Relaxed structures: BaHfS3

One point defect at a time was put into BaHfS3: Ba vacancy; Hf interstitial. The perfect cell has 30 atoms. Its lattice was held, and the atoms relaxed.

BaHfS3 (Cmcm), relaxed in r2SCAN:
{"group": "Cmcm", "cell": {"a": 5.01, "b": 14.184, "c": 7.424}, "sites": [["Ba", "4c", 0, 0.1955, 0.75], ["Hf", "4c", 0, 0.4875, 0.75], ["S", "4c", 0, 0.0217, 0.25], ["S", "8f", 0, 0.3741, 0.0179]]}

BaHfS3 (Cmcm), relaxed in PBEsol:
{"group": "Cmcm", "cell": {"a": 4.971, "b": 13.947, "c": 7.331}, "sites": [["Ba", "4c", 0, 0.1951, 0.75], ["Hf", "4c", 0, 0.4876, 0.75], ["S", "4c", 0, 0.0237, 0.25], ["S", "8f", 0, 0.3726, 0.0192]]}

A neutral Ba vacancy in BaHfS3 (Cmcm), 30-atom cell, relaxed in r2SCAN:
29
Lattice="5.0104 7.4241 -0.0196 7.4879 0 -7.1215 -7.5433 0 -7.0628" pbc="T T T"
S 2.406 3.612 -12.453
Ba 2.467 5.568 -9.908
Ba 7.425 5.651 -9.924
S 4.954 3.84 -8.868
S 10.009 7.282 -8.923
S 0.025 3.87 -8.814
S -0.013 7.296 -8.849
S 4.916 7.267 -8.833
S 7.486 1.856 -7.585
S 2.489 1.797 -7.4
S -2.547 1.915 -7.38
Hf -0.029 1.856 -7.311
Hf 5.077 1.843 -7.201
Hf -5.133 1.869 -7.161
Hf 9.994 5.568 -6.979
Hf -0.022 5.558 -6.91
Hf 4.979 5.578 -6.929
S -2.521 5.489 -6.79
S 2.479 5.568 -6.752
S 7.478 5.647 -6.829
S 5.04 0.1 -5.371
S 5.009 3.581 -5.365
S -5.051 0.131 -5.325
S -0.033 0.145 -5.29
S -0.008 3.567 -5.29
Ba 2.515 1.846 -4.299
Ba -2.549 1.866 -4.279
Ba 5.051 5.486 -2.823
S 2.475 3.854 -1.801

A neutral Ba vacancy in BaHfS3 (Cmcm), 30-atom cell, relaxed in PBEsol:
29
Lattice="4.9715 7.3311 -0.0194 7.43 0 -7.0026 -7.4844 0 -6.9443" pbc="T T T"
S 2.37 3.555 -12.218
Ba 2.448 5.498 -9.726
Ba 7.371 5.565 -9.743
S 9.926 7.18 -8.794
S 0.027 3.831 -8.691
S 4.913 3.801 -8.738
S -0.01 7.196 -8.719
S 4.877 7.166 -8.71
S 7.428 1.833 -7.533
S 2.474 1.763 -7.302
S -2.531 1.902 -7.282
Hf -0.028 1.833 -7.191
Hf 5.036 1.818 -7.087
Hf -5.091 1.847 -7.047
Hf 9.916 5.498 -6.856
Hf -0.022 5.49 -6.789
Hf 4.94 5.507 -6.808
S 7.421 5.596 -6.685
S -2.501 5.4 -6.646
S 2.46 5.498 -6.612
S 5.019 0.111 -5.255
S 4.973 3.526 -5.251
S -5.014 0.139 -5.212
S -0.038 0.159 -5.182
S -0.003 3.506 -5.182
Ba -2.53 1.848 -4.219
Ba 2.497 1.818 -4.238
Ba 5.009 5.432 -2.761
S 2.462 3.817 -1.792

A neutral Hf interstitial in BaHfS3 (Cmcm), 30-atom cell, relaxed in r2SCAN:
{"group": "P-1", "cell": {"a": 8.957, "b": 10.334, "c": 10.334, "alpha": 86.68, "beta": 65.99, "gamma": 65.99}, "sites": [["Ba", "2i", 0.2357, 0.284, 0.8934], ["Ba", "2i", 0.2474, 0.946, 0.554], ["Ba", "2i", 0.2785, 0.6165, 0.1941], ["Hf", "1g", 0, 0.5, 0.5], ["Hf", "2i", 0.2359, 0.9068, 0.926], ["Hf", "2i", 0.2626, 0.5632, 0.5854], ["Hf", "2i", 0.285, 0.2139, 0.2486], ["S", "2i", 0.0084, 0.7532, 0.5156], ["S", "2i", 0.0149, 0.4753, 0.2401], ["S", "2i", 0.0155, 0.1227, 0.8641], ["S", "2i", 0.2316, 0.7281, 0.7761], ["S", "2i", 0.2393, 0.065, 0.1125], ["S", "2i", 0.3282, 0.3702, 0.4064], ["S", "2i", 0.4668, 0.9814, 0.7127], ["S", "2i", 0.4788, 0.638, 0.3749], ["S", "2i", 0.4833, 0.2891, 0.0441]]}

A neutral Hf interstitial in BaHfS3 (Cmcm), 30-atom cell, relaxed in PBEsol:
{"group": "P-1", "cell": {"a": 8.858, "b": 10.21, "c": 10.21, "alpha": 86.16, "beta": 65.8, "gamma": 65.8}, "sites": [["Ba", "2i", 0.2357, 0.2845, 0.893], ["Ba", "2i", 0.2469, 0.9467, 0.554], ["Ba", "2i", 0.2789, 0.6149, 0.1944], ["Hf", "1g", 0, 0.5, 0.5], ["Hf", "2i", 0.2377, 0.9075, 0.926], ["Hf", "2i", 0.2654, 0.5634, 0.5855], ["Hf", "2i", 0.2811, 0.2158, 0.251], ["S", "2i", 0.0108, 0.7533, 0.5127], ["S", "2i", 0.0159, 0.1244, 0.8629], ["S", "2i", 0.0161, 0.4748, 0.239], ["S", "2i", 0.2323, 0.7274, 0.7772], ["S", "2i", 0.2387, 0.0636, 0.1136], ["S", "2i", 0.3317, 0.3674, 0.4079], ["S", "2i", 0.4656, 0.983, 0.7114], ["S", "2i", 0.4773, 0.6406, 0.3731], ["S", "2i", 0.4818, 0.2905, 0.0436]]}
